Relaxed structures: CdS

In CdS, one S atom in 16 was replaced by N, P or Br. All runs used one cell of 32 atoms, in which the atoms and the lattice relaxed.

N substituting for S in CdS (F-43m), 1 in 16, relaxed in PBE (VASP):
{"group": "I-43m", "cell": {"a": 11.761}, "sites": [["Cd", "8c", 0.1082, 0.1082, 0.8918], ["Cd", "24g", 0.1255, 0.3732, 0.6268], ["N", "2a", 0, 0, 0], ["S", "6b", 0, 0, 0.5], ["S", "24g", 0.0019, 0.2463, 0.7537]]}

Br substituting for S in CdS (F-43m), 1 in 16, relaxed in PBE (VASP):
{"group": "I-43m", "cell": {"a": 11.98}, "sites": [["Br", "2a", 0, 0, 0], ["Cd", "8c", 0.1402, 0.1402, 0.8598], ["Cd", "24g", 0.1238, 0.1238, 0.3761], ["S", "6b", 0, 0, 0.5], ["S", "24g", 0.0017, 0.2516, 0.2516]]}

Br substituting for S in CdS (F-43m), 1 in 16, relaxed in PBEsol (SIESTA):
{"group": "I-43m", "cell": {"a": 11.785}, "sites": [["Br", "2a", 0, 0, 0], ["Cd", "8c", 0.1394, 0.1394, 0.8606], ["Cd", "24g", 0.1235, 0.376, 0.624], ["S", "6b", 0, 0, 0.5], ["S", "24g", 0.0024, 0.2515, 0.2515]]}
